Relaxed structures: TiV2MoN2

Superlattices of TiV2MoN2 and HfV2MoN2 were built with (010) interfaces. Each has n planes of Ti and then n of Hf, and n was varied. Indices refer to the conventional cell of the ordered crystal (Imm2). On the tetragonal axes of the simpler crystal in which Ti and Mo aren't told apart, (010) is of the type {100}. Each stands free: its atoms and lattice relaxed, so the two kinds of layer share one in-plane lattice. The two pure crystals are given unstrained, in the same structure.

TiV2MoN2 (Imm2), relaxed in PBEsol (VASP):
{"group": "Imm2", "cell": {"a": 4.054, "b": 4.147, "c": 7.896}, "sites": [["Mo", "2a", 0, 0, 0.2617], ["N", "2a", 0, 0, 0.0011], ["N", "2b", 0, 0.5, 0.2479], ["Ti", "2a", 0, 0, 0.7491], ["V", "2b", 0, 0.5, 0.4945], ["V", "2b", 0, 0.5, 0.9958]]}

HfTiV4Mo2N4 (Pmm2), 1 + 1 superlattice, relaxed in PBEsol (VASP):
{"group": "Pmm2", "cell": {"a": 4.164, "b": 4.169, "c": 7.871}, "sites": [["Hf", "1a", 0, 0, 0.2607], ["Mo", "1a", 0, 0, 0.7329], ["Mo", "1d", 0.5, 0.5, 0.236], ["N", "1a", 0, 0, 0.9937], ["N", "1b", 0, 0.5, 0.7518], ["N", "1c", 0.5, 0, 0.2506], ["N", "1d", 0.5, 0.5, 0.5001], ["Ti", "1d", 0.5, 0.5, 0.7538], ["V", "1b", 0, 0.5, 0.001], ["V", "1b", 0, 0.5, 0.5074], ["V", "1c", 0.5, 0, 0.5146], ["V", "1c", 0.5, 0, 0.9974]]}

HfTiV4Mo2N4 (Pmn21), 2 + 2 superlattice, relaxed in PBEsol (VASP):
{"group": "Pmn2_1", "cell": {"a": 4.162, "b": 8.322, "c": 7.922}, "sites": [["Hf", "2a", 0, 0.8721, 0.7382], ["Mo", "2a", 0, 0.3763, 0.2579], ["Mo", "2a", 0, 0.873, 0.2667], ["N", "2a", 0, 0.1241, 0.2481], ["N", "2a", 0, 0.3772, 0], ["N", "2a", 0, 0.6246, 0.2506], ["N", "2a", 0, 0.8737, 0.0049], ["Ti", "2a", 0, 0.3786, 0.7509], ["V", "2a", 0, 0.1261, 0.988], ["V", "2a", 0, 0.1345, 0.4978], ["V", "2a", 0, 0.6161, 0.4938], ["V", "2a", 0, 0.6251, 0.0032]]}

HfV2MoN2 (Imm2), relaxed in PBEsol (VASP):
{"group": "Imm2", "cell": {"a": 4.189, "b": 4.243, "c": 7.93}, "sites": [["Hf", "2a", 0, 0, 0.2597], ["Mo", "2a", 0, 0, 0.7336], ["N", "2a", 0, 0, 0.9946], ["N", "2b", 0, 0.5, 0.2513], ["V", "2b", 0, 0.5, 0.0037], ["V", "2b", 0, 0.5, 0.5071]]}
